In2Al3GaP6 (P1)

In2Al3GaP6 was derived from InAl2P3 (Cc) by replacing 25% of the Al by Ga in an ordered pattern.

Our DFT code relaxed the cell in r2SCAN, with our DFT code's soft PAW datasets, plane waves to 500 eV, Gaussian smearing of 0.02 eV. That geometry also served for the hybrid HSE06 (our DFT code). A copy was also relaxed with PBEsol (our DFT code).

Computing times, on virtual CPUs of a shared AMD EPYC server
Method | k-points | One run
r2SCAN (our DFT code) | 4×4×4 | 98 s on 1 CPU
PBEsol (our DFT code) | 4×4×4 | 59 s on 1 CPU
r2SCAN+D3(BJ)-ATM (our DFT code) | 4×4×4 | 56 s on 1 CPU
SCAN+rVV10 (VASP) | 4×4×4 | not given
HSE06 (our DFT code) | 3×3×2 | 64 s on 1 CPU
One run is the wall time to compute the 12-atom cell from scratch, at fixed geometry with those k-points, plus any analysis of its bands, orbitals and charges, which differs between methods.

The formation energy's elemental references include orthorhombic P.

Band gap (eV): r2SCAN gives 1.93, HSE06 gives 2.29, PBEsol gives 1.51
Formation energy (eV/atom): r2SCAN gives −0.581, PBEsol gives −0.423
Volume per atom (Å³): r2SCAN gives 22.06, PBEsol gives 21.87
Mean static permittivity: r2SCAN gives 10.8, PBEsol gives 12.0
Bulk modulus (GPa): PBEsol gives 80

In r2SCAN the gap is indirect; the valence edge is mainly P p; the conduction edge is mainly Al p, P s and In p.

At 0 K, r2SCAN finds no imaginary vibration at the zone centre.

The crystal is triclinic (P1). Its primitive cell in POSCAR format:
In2Al3GaP6
1.0
3.4325 -5.9569 0.0039
3.4321 5.9567 0.0037
-2.2651 0 6.4704
Ga Al P In
1 3 6 2
Direct
0.5828 0.4172 0.9997
0.4172 0.5824 0.4997
0.7467 0.254 0.5002
0.2545 0.7474 0.001
0.6891 0.5247 0.3669
0.5249 0.689 0.8672
0.8723 0.3944 0.8687
0.3941 0.8721 0.3692
0.0439 0.2299 0.3906
0.2299 0.044 0.8902
0.9136 0.0865 0.9998
0.086 0.9133 0.4997